In3BSb4 (Pm)

In3BSb4 was modelled from Al3BN4 (Pm; itself made from AlN by substitution) by replacing Al by In, then replacing N by Sb.

Method
VASP relaxed the cell in PBE, with PBE PAW potentials (B, In_d, Sb), a 520 eV cutoff, Gaussian smearing of 0.1 eV. A copy was also relaxed with the machine-learned potential PET-OMat-S.

Computing times, on virtual CPUs of a shared server
Method | k-points | One run
PBE (VASP) | 5×8×5 | 3.5 min on 2 CPUs
PET-OMat-S | n/a | under 1 s on 1 CPU
One run is the wall time to compute the 8-atom cell from scratch, at fixed geometry with those k-points, plus any analysis of its bands, orbitals and charges, which differs between methods.

The density of states is a broadened average over interpolated bands, and can be 20% or more from the value at the Fermi level itself.

Structure
The crystal is monoclinic (Pm). Its primitive cell in extended XYZ format, in Å:
8
Lattice="7.3283 0 -0.0033 0 4.3868 0 -0.0015 0 7.7696" pbc="T T T"
B 3.669 0 2.62
Sb 5.996 0 2.57
Sb 2.937 2.193 1.59
Sb 6.541 2.193 6.537
Sb 2.869 0 4.797
In 0.048 2.193 1.447
In 3.698 2.193 6.476
In 0.032 0 5.03

Properties
Method | Formation energy (eV/atom) | Volume per atom (Å³) | Bulk modulus (GPa) | Density of states at E_F (states/eV per atom)
PBE | 0.163 | 31.22 | n/a | 0.11
PET-OMat-S | 0.158 | 31.24 | 44 | n/a

It has no band gap in PBE.

Stability
At 0 K, PET-OMat-S finds no imaginary vibration in a supercell of 16 atoms. In PBE it is unstable against its elements.